Trigonal Ni4Cu5Ru3 from first principles

Ni4Cu5Ru3 was modelled from Ag4Cu5Al3 (P3m1; itself made from Cu3Al by substitution) by replacing Ag by Ni, then replacing Al by Ru.

Structure relaxed by r2SCAN in our DFT code. Relaxed separately: the hybrid HSE06 (our DFT code) and PBEsol (our DFT code).

Computing times, on virtual CPUs of a shared AMD EPYC server
Method | k-points | One run
r2SCAN (our DFT code) | 10×10×3 | 1.9 min on 2 CPUs
r2SCAN (VASP) | 10×10×3 | not given
PBEsol (our DFT code) | 10×10×3 | 2.2 min on 1 CPU
r2SCAN (our DFT code, second run) | 10×10×3 | 2.1 min on 1 CPU
HSE03 (our DFT code) | 10×10×3 | 2 min on 16 CPUs
HSE06 (our DFT code) | 10×10×3 | 3.2 min on 16 CPUs
One run is the wall time to compute the 12-atom cell from scratch, at fixed geometry with those k-points, plus any analysis of its bands, orbitals and charges, which differs between methods.

A machine-learned potential finds that this structure, once disturbed, distorts and gains at least 46 meV per atom. r2SCAN tends to overstate a metal's moments. HSE06 tends to make a metal's bands too wide and its moments too large, so a GGA is often nearer to measurement. The density of states is a broadened average over interpolated bands, and can be 20% or more from the value at the Fermi level itself. Bulk Ni4Cu5Ru3 was computed with parallel spins. At its relaxed geometry under PBEsol, one antiparallel start ends about 15 meV per magnetic atom higher, and no other order was tried. That test may not hold for r2SCAN, which finds much larger moments.

The crystal is trigonal (P3m1). Its primitive cell in fractional coordinates:
a, b, c = 4.077, 4.077, 9.971 Å; α, β, γ = 90°, 90°, 120°
Ru 0 0 0.001
Ru 0.6667 0.3333 0.3353
Ru 0.3333 0.6667 0.6635
Cu 0.3333 0.6667 0.1653
Cu 0 0 0.252
Cu 0.6667 0.3333 0.5844
Cu 0.6667 0.3333 0.8338
Cu 0.3333 0.6667 0.9144
Ni 0.6667 0.3333 0.0842
Ni 0 0 0.5009
Ni 0.3333 0.6667 0.4152
Ni 0 0 0.75

At 0 K, the machine-learned potential MACE-MPA-0 finds almost no stiffness against one strain. In r2SCAN it is unstable against its elements.

Method | Formation energy (eV/atom) | Spin moment per atom (μB) | Volume per atom (Å³) | Density of states within 0.4 eV of E_F (states/eV per atom)
r2SCAN | 0.237 | 0.61 | 11.96 | 0.83
HSE06 | 0.205 | 0.66 | 12.28 | 0.39
PBEsol | 0.285 | 0.48 | 11.75 | 1.22

It has no band gap in r2SCAN, and the states at the Fermi level are mainly Ni d and Ru d. It has none in HSE03 or HSE06 either.